Relaxed structures: Li3VO4

Hydrostatic pressure was applied to Li3VO4. The atoms and the lattice relaxed at each pressure.

Li3VO4 (Pmn21), at 3 GPa, relaxed in PBEsol (VASP):
{"group": "Pmn2_1", "cell": {"a": 6.231, "b": 5.362, "c": 4.827}, "sites": [["Li", "2a", 0, 0.1701, 0.4876], ["Li", "4b", 0.2471, 0.3331, 0.9883], ["O", "2a", 0, 0.1357, 0.8905], ["O", "2a", 0, 0.8287, 0.3526], ["O", "4b", 0.227, 0.6794, 0.8892], ["V", "2a", 0, 0.8313, 0.9986]]}

Li3VO4 (Pmn21), at 6 GPa, relaxed in PBEsol (VASP):
{"group": "Pmn2_1", "cell": {"a": 6.185, "b": 5.315, "c": 4.736}, "sites": [["Li", "2a", 0, 0.1728, 0.4856], ["Li", "4b", 0.2467, 0.3339, 0.9863], ["O", "2a", 0, 0.1391, 0.8905], ["O", "2a", 0, 0.8298, 0.3583], ["O", "4b", 0.2286, 0.6787, 0.8894], ["V", "2a", 0, 0.8322, 0.9983]]}

Li3VO4 (Pmn21), at 12 GPa, relaxed in PBEsol (VASP):
{"group": "Pmn2_1", "cell": {"a": 6.395, "b": 5.464, "c": 4.007}, "sites": [["Li", "2a", 0, 0.1829, 0.4379], ["Li", "4b", 0.2415, 0.3368, 0.9371], ["O", "2a", 0, 0.1448, 0.9227], ["O", "2a", 0, 0.8332, 0.4175], ["O", "4b", 0.2293, 0.6784, 0.9226], ["V", "2a", 0, 0.8345, 0.9867]]}
